Computed properties of C6H12N2O4Sn (C2/c)

This crystal was modelled from C6H12N2S4Sn (C2/c) by replacing S by O.

The DFT code relaxed the cell in rVV10, with the DFT code's soft PAW datasets, plane waves to 420 eV, Gaussian smearing of 0.02 eV. That geometry also served for the hybrid HSE06 and the hybrid HISS+SOC.

Computing times, on virtual CPUs of a shared AMD EPYC server
Method | k-points | One run
rVV10 | 3×3×2 | 52 s on 1 CPU
r2SCAN+rVV10 | 3×3×2 | 22 s on 2 CPUs
HSE06 | 2×2×2 | 49 s on 2 CPUs
HISS+SOC | 2×2×2 | 4 min on 6 CPUs
One run is the wall time to compute the 50-atom cell from scratch, at fixed geometry with those k-points, plus any analysis of its bands, orbitals and charges, which differs between methods. Semilocal runs correct the energies, forces and stresses of HSE06 and HISS+SOC for a coarse k-mesh, and a single run's time leaves them out.

An atom moved by 2.0 Å as the cell relaxed, so its bonds may not be those that it was built with. The cell's proportions changed by 111% as it relaxed. The formation energy's elemental references include diamond-cubic C. HISS is a doubly range-separated hybrid on PBE, with exact exchange only at middle range. The HSE06 k-mesh is coarse, which can put its gap about 0.05 eV off.

data_C6H12N2O4Sn
_symmetry_space_group_name_H-M 'C2/c'
_symmetry_Int_Tables_number 15
_cell_length_a 11.534
_cell_length_b 8.024
_cell_length_c 10.28
_cell_angle_alpha 90
_cell_angle_beta 91.67
_cell_angle_gamma 90
loop_
_atom_site_label
_atom_site_fract_x
_atom_site_fract_y
_atom_site_fract_z
H1 0.0097 0.1366 0.3659
H2 0.1555 0.1583 0.313
H3 0.1015 0.0429 0.853
H4 0.2543 0.0366 0.6621
H5 0.1972 0.1293 0.0634
H6 0.3049 0.0054 0.5009
C1 0.0895 0.2303 0.5887
C2 0.0983 0.0897 0.3783
C3 0.2289 0.0001 0.5628
N1 0.1375 0.1115 0.5139
O1 0.3691 0.2424 0.2928
O2 0.0028 0.682 0.0457
Sn1 0 0.5433 0.25

At 0 K, rVV10 finds no imaginary vibration at the zone centre.

Property | Method and value
Band gap (eV) | rVV10 gives 3.64, HSE06 gives 5.12, HISS+SOC gives 5.70
Formation energy (eV/atom) | rVV10 gives −0.511
Volume per atom (Å³) | rVV10 gives 9.51
Bulk modulus (GPa) | rVV10 gives 12

In rVV10 the gap is nearly direct; the valence edge is mainly N p and O p; the conduction edge is mainly Sn p.